Crystal record: Mg2HgCdSe4 (P3)

Mg2HgCdSe4 was derived from Mg2HgZnTe4 (P3m1; itself made from ZnTe by substitution) by replacing Zn by Cd, then replacing Te by Se, then rearranging the Cd and Hg atoms into a pattern of space group P3.

Method
Structure relaxed by HSE06 in the program VASP. Relaxed separately: r2SCAN (VASP).

Computing times, on virtual CPUs of a shared AMD EPYC server
Method | k-points | One run
HSE06 (VASP) | 2×2×2 | 6.3 min on 12 CPUs
r2SCAN (VASP) | 3×3×2 | 5.9 min on 2 CPUs
SCAN (VASP) | 3×3×2 | 11 min on 2 CPUs
MS0 (VASP) | 3×3×2 | 4.6 min on 2 CPUs
PBE0 (VASP) | 2×2×1 | 2.2 min on 8 CPUs
One run is the wall time to compute the 24-atom cell from scratch, at fixed geometry with those k-points, plus any analysis of its bands, orbitals and charges, which differs between methods. Semilocal runs correct the energies, forces and stresses of HSE06 (VASP) for a coarse k-mesh, and a single run's time leaves them out.

Spin-orbit coupling is left out of the properties listed below, though the crystal holds Hg. The HSE06 k-mesh is coarse, which can put its gap about 0.05 eV off.

Structure
Trigonal, P3 (No. 143), with a = 7.435 Å, c = 13.926 Å
Mg 3d (0.0003, 0.3340, 0.9987), 3d (0.0006, 0.3331, 0.4983)
Cd 1b (1/3, 2/3, 0.2520), 1a (0, 0, 0.2518), 1b (1/3, 2/3, 0.7525)
Hg 1c (2/3, 1/3, 0.2527), 1a (0, 0, 0.7530), 1c (2/3, 1/3, 0.7525)
Se 3d (0.0014, 0.3334, 0.1842), 1b (1/3, 2/3, 0.4431), 1a (0, 0, 0.4429), 1c (2/3, 1/3, 0.4446), 3d (0.0016, 0.3347, 0.6839), 1b (1/3, 2/3, 0.9434), 1a (0, 0, 0.9448), 1c (2/3, 1/3, 0.9444)

Properties
Method | Band gap (eV) | Formation energy (eV/atom) | Volume per atom (Å³)
HSE06 | 1.68 | −0.968 | 27.78
r2SCAN | 1.19 | −0.974 | 27.73

In HSE06 the gap is direct in this ordered cell; the valence edge is mainly Se p; the conduction edge is mainly Se s and Hg s. PBE0 typically makes a semiconductor's gap 0.5 eV too wide. The hybrid PBE0 in the program VASP disagrees on the band gap, giving 2.34 eV. PBEsol in the program VASP disagrees on the band gap, giving 0.70 eV.

Stability
At 0 K, the machine-learned potential PET-OMat-S+D3(BJ) finds no imaginary vibration at the zone centre.